Magnetic moments of Sm3Cr4Ge4 (Immm)

The starting structure is that of Pr3Ni4Ge4 (Immm), with Pr replaced by Sm, and Ni replaced by Cr.

Method
VASP relaxed the atoms and the lattice in PBE, with PBE PAW potentials (Cr_pv, Ge_d, Sm_3), a 520 eV cutoff, Gaussian smearing of 0.1 eV and 7×7×7 k-points along the computed cell's own vectors. The spins are collinear and spin–orbit coupling is left out, so no moment has an orbital part. An atom's moment is the part within a sphere round it, so the atoms' moments needn't add up to the cell's. In a test, such moments on V to Ni lay typically 0.2 to 0.4 μB from measured ordered moments. In a test, a search of spin orders like the one below ended with antiparallel spins for three in four known antiferromagnets, and with parallel ones for seven in eight ferromagnets.

Computing times, on virtual CPUs of a shared Intel Xeon server
Method | k-points | Work | Runs | Total CPU time
PBE (VASP) | 7×7×7 | 1 cell of 11 atoms, relaxed | 13 | 13 h
A total includes any relaxation, mostly from another method's geometry, and further runs for band edges, spin states, other properties or references, whose cells and meshes can differ.

The 4f electrons of Sm are frozen in the core, as in Sm³⁺, so no computed moment includes theirs. By Hund's rules the free ion has 0.71 μB, from spin and orbit together, and a crystal's field can lower that. The PBE formation energy is against the pure elements, each relaxed by the same method, and has no fitted corrections. In a test on known compounds, such values lay typically 0.05 eV per atom from measured enthalpies, and over 0.18 in one case of ten. It doesn't show whether the crystal is stable against other compounds.

Structure
The crystal is orthorhombic (Immm). Its 11-atom cell in fractional coordinates:
a, b, c = 4.209, 3.923, 13.749 Å; α, β, γ = 98.2°, 98.8°, 90°
Cr 0.2509 0.2509 0.5017
Cr 0.7491 0.7491 0.4983
Cr 0.0959 0.5959 0.1917
Cr 0.9041 0.4041 0.8083
Ge 0.1898 0.6898 0.3796
Ge 0.8102 0.3102 0.6204
Ge 0.4521 0.4521 0.9041
Ge 0.5479 0.5479 0.0959
Sm 0.3556 0.8556 0.7112
Sm 0.6444 0.1444 0.2888
Sm 0 0 0

Spin moments in μB, without the 4f electrons of Sm, in the same order of atoms:
PBE: 2.96 −2.96 3.07 −3.07 −0.04 0.04 0.09 −0.09 0.02 −0.02 0.00

Results
Property | Method and value
Net spin moment of the 11-atom cell, without the 4f electrons of Sm | PBE gives 0.00 μB
Formation energy | PBE gives −0.268 eV/atom
Volume | PBE gives 20.18 Å³ per atom

In PBE the state given has antiparallel spins that cancel, and no gap or one of under 0.1 eV. Its spins started with sizes of 3 μB on Cr. The crystal was first relaxed from a start with parallel spins, and two other patterns of signs were then tried at that geometry. The lower lay 101 meV per atom of Cr below the first state, so it was relaxed in its turn and is the one given. The first had parallel spins, with a net moment of 12.13 μB for this cell. An order that wasn't tried may lie lower. The relaxation kept the symmetry of the atoms and their starting spins. Any distortions of under 0.02 Å were then averaged out.